Relaxed structures: CaPtGe

One point defect at a time was put into CaPtGe: Pt vacancy (next to 3 Ca and 6 Ge); Ca-on-Pt antisite (next to 6 Ca and 3 Ge); Pt interstitial. The perfect cell has 27 atoms. Its lattice was held, and the atoms relaxed.

CaPtGe (P31m), relaxed in r2SCAN+SOC:
{"group": "P31m", "cell": {"a": 7.064, "c": 4.038}, "sites": [["Ca", "3c", 0, 0.5881, 0.9999], ["Ge", "3c", 0, 0.2505, 0.5002], ["Pt", "1a", 0, 0, 0.0004], ["Pt", "2b", "1/3", "2/3", 0.4997]]}

A neutral Pt vacancy (next to 3 Ca and 6 Ge) in CaPtGe (P31m), 27-atom cell, relaxed in r2SCAN:
{"group": "R3m", "cell": {"a": 12.259, "c": 12.111}, "sites": [["Ca", "9b", 0.0603, 0.5302, 0.9958], ["Ca", "9b", 0.0607, 0.5303, 0.3306], ["Ca", "9b", 0.0994, 0.5497, 0.6749], ["Ge", "9b", 0.1681, 0.084, 0.8259], ["Ge", "9b", 0.171, 0.0855, 0.4922], ["Ge", "9b", 0.1935, 0.0968, 0.1849], ["Pt", "3a", 0, 0, 0.333], ["Pt", "3a", 0, 0, 0.6554], ["Pt", "18c", 0.0033, 0.334, 0.4998]]}

A neutral Pt vacancy (next to 3 Ca and 6 Ge) in CaPtGe (P31m), 27-atom cell, relaxed in PBEsol:
{"group": "R3m", "cell": {"a": 12.144, "c": 12.084}, "sites": [["Ca", "9b", 0.0589, 0.5294, 0.33], ["Ca", "9b", 0.0589, 0.5295, 0.9971], ["Ca", "9b", 0.0944, 0.5472, 0.6731], ["Ge", "9b", 0.1661, 0.083, 0.8261], ["Ge", "9b", 0.1713, 0.0856, 0.4939], ["Ge", "9b", 0.183, 0.0915, 0.1826], ["Pt", "3a", 0, 0, 0.3366], ["Pt", "3a", 0, 0, 0.6563], ["Pt", "18c", 0.0027, 0.3356, 0.4998]]}

A neutral Pt vacancy (next to 3 Ca and 6 Ge) in CaPtGe (P31m), 27-atom cell, relaxed in r2SCAN+SOC:
{"group": "R3m", "cell": {"a": 12.235, "c": 12.115}, "sites": [["Ca", "9b", 0.0609, 0.5304, 0.3303], ["Ca", "9b", 0.0612, 0.5306, 0.9956], ["Ca", "9b", 0.1005, 0.5502, 0.6742], ["Ge", "9b", 0.1728, 0.0864, 0.4926], ["Ge", "9b", 0.1739, 0.087, 0.8252], ["Ge", "9b", 0.194, 0.097, 0.1856], ["Pt", "3a", 0, 0, 0.3343], ["Pt", "3a", 0, 0, 0.658], ["Pt", "18c", 0.0029, 0.3346, 0.4994]]}

A neutral Ca-on-Pt antisite (next to 6 Ca and 3 Ge) in CaPtGe (P31m), 27-atom cell, relaxed in r2SCAN:
{"group": "R3", "cell": {"a": 12.259, "c": 12.111}, "sites": [["Ca", "3a", 0, 0, 0.8557], ["Ca", "9b", 0.0538, 0.1968, 0.3295], ["Ca", "9b", 0.0583, 0.2011, 0.6492], ["Ca", "9b", 0.0668, 0.2154, 0.0288], ["Ge", "9b", 0.1522, 0.7471, 0.494], ["Ge", "9b", 0.1625, 0.7334, 0.163], ["Ge", "9b", 0.1643, 0.7513, 0.8332], ["Pt", "3a", 0, 0, 0.1617], ["Pt", "3a", 0, 0, 0.4962], ["Pt", "9b", 0.0006, 0.6708, 0.3289], ["Pt", "9b", 0.0066, 0.3003, 0.8355]]}

A neutral Ca-on-Pt antisite (next to 6 Ca and 3 Ge) in CaPtGe (P31m), 27-atom cell, relaxed in PBEsol:
{"group": "R3", "cell": {"a": 12.144, "c": 12.084}, "sites": [["Ca", "3a", 0, 0, 0.8487], ["Ca", "9b", 0.0538, 0.1945, 0.3307], ["Ca", "9b", 0.0607, 0.2018, 0.6534], ["Ca", "9b", 0.0635, 0.2113, 0.0213], ["Ge", "9b", 0.1527, 0.7487, 0.495], ["Ge", "9b", 0.1651, 0.7503, 0.8327], ["Ge", "9b", 0.1666, 0.7422, 0.1656], ["Pt", "3a", 0, 0, 0.1615], ["Pt", "3a", 0, 0, 0.5], ["Pt", "9b", 0.0037, 0.3101, 0.8343], ["Pt", "9b", 0.0055, 0.6677, 0.997]]}

A neutral Ca-on-Pt antisite (next to 6 Ca and 3 Ge) in CaPtGe (P31m), 27-atom cell, relaxed in r2SCAN+SOC:
{"group": "R3", "cell": {"a": 12.235, "c": 12.115}, "sites": [["Ca", "3a", 0, 0, 0.8573], ["Ca", "9b", 0.0537, 0.1966, 0.3293], ["Ca", "9b", 0.058, 0.2008, 0.6499], ["Ca", "9b", 0.0669, 0.2159, 0.0282], ["Ge", "9b", 0.1527, 0.748, 0.4939], ["Ge", "9b", 0.163, 0.7338, 0.1632], ["Ge", "9b", 0.1651, 0.7514, 0.8329], ["Pt", "3a", 0, 0, 0.1606], ["Pt", "3a", 0, 0, 0.4965], ["Pt", "9b", 0.0009, 0.6709, 0.3289], ["Pt", "9b", 0.0065, 0.3012, 0.8355]]}

A neutral Pt interstitial in CaPtGe (P31m), 27-atom cell, relaxed in r2SCAN:
28
Lattice="3.5389 6.1296 -4.0369 3.5389 -6.1296 -4.0369 -7.0778 0 -4.0369" pbc="T T T"
Pt -0.042 0.084 -11.96
Ge -1.677 -0.034 -9.999
Ge 0.878 1.441 -9.999
Ca -1.56 -2.57 -8.303
Ca 3.015 0.071 -8.303
Ca -1.425 2.48 -8.061
Pt 0.078 -0.123 -8.025
Pt -0.324 -3.803 -6.084
Pt 3.466 -1.615 -6.084
Pt -3.562 1.995 -6.129
Pt 0.063 4.088 -6.129
Ge -2.646 4.594 -6.145
Ge 0.924 -1.588 -6.012
Ge -1.701 0.002 -6.034
Ge 0.859 1.48 -6.034
Pt -2.97 -2.191 -5.875
Pt 3.392 1.482 -5.875
Pt 2.337 -4.036 -5.79
Ca -1.517 2.639 -4.343
Pt 0.012 -0.009 -4.091
Ca -4.068 0.007 -4.014
Ca 2.038 3.532 -4.014
Ca -1.266 -2.655 -3.737
Ca 2.942 -0.225 -3.737
Ca 1.985 -3.427 -3.281
Ge -1.653 -0.274 -2.043
Ge 1.074 1.3 -2.043
Ge 0.756 -1.298 -1.822

A neutral Pt interstitial in CaPtGe (P31m), 27-atom cell, relaxed in PBEsol:
28
Lattice="3.5056 6.0718 -4.0281 3.5056 -6.0718 -4.0281 -7.0112 0 -4.0281" pbc="T T T"
Pt -0.04 0.081 -11.958
Ge -1.648 -0.033 -9.982
Ge 0.862 1.416 -9.982
Ca -1.568 -2.555 -8.288
Ca 3.007 0.086 -8.288
Pt 0.082 -0.131 -8.01
Ca -1.407 2.449 -8.049
Pt -0.329 -3.753 -6.077
Pt 3.424 -1.586 -6.077
Pt -3.516 1.978 -6.123
Pt 0.055 4.04 -6.123
Ge -2.618 4.547 -6.146
Ge 0.901 -1.55 -5.989
Ge -1.68 0.01 -6.016
Ge 0.841 1.466 -6.016
Pt 2.312 -3.993 -5.781
Pt -2.964 -2.166 -5.849
Pt 3.367 1.49 -5.849
Ca -1.517 2.638 -4.322
Pt 0.013 -0.012 -4.059
Ca -4.016 0.02 -3.999
Ca 2.001 3.494 -3.999
Ca -1.256 -2.636 -3.73
Ca 2.921 -0.224 -3.73
Ca 1.971 -3.403 -3.291
Ge -1.64 -0.283 -2.039
Ge 1.074 1.284 -2.039
Ge 0.781 -1.341 -1.796

A neutral Pt interstitial in CaPtGe (P31m), 27-atom cell, relaxed in r2SCAN+SOC:
28
Lattice="3.5319 6.1175 -4.0384 3.5319 -6.1175 -4.0384 -7.0638 0 -4.0384" pbc="T T T"
Pt -0.039 0.08 -11.971
Ge -1.674 -0.041 -10.01
Ge 0.882 1.435 -10.01
Ca -1.563 -2.565 -8.317
Ca 3.013 0.076 -8.317
Ca -1.422 2.475 -8.068
Pt 0.074 -0.117 -8.033
Ge -2.635 4.575 -6.153
Pt -0.325 -3.774 -6.085
Pt 3.441 -1.6 -6.085
Pt -3.554 1.994 -6.134
Pt 0.06 4.08 -6.134
Ge 0.913 -1.571 -6.014
Ge -1.699 0.003 -6.033
Ge 0.857 1.479 -6.033
Pt -2.948 -2.195 -5.876
Pt 3.385 1.461 -5.876
Pt 2.332 -4.027 -5.788
Ca -1.518 2.641 -4.338
Pt 0.009 -0.005 -4.085
Ca -4.053 0.01 -4.015
Ca 2.027 3.521 -4.015
Ca -1.259 -2.657 -3.727
Ca 2.94 -0.232 -3.727
Ca 1.983 -3.424 -3.277
Ge -1.654 -0.277 -2.044
Ge 1.076 1.299 -2.044
Ge 0.758 -1.302 -1.82
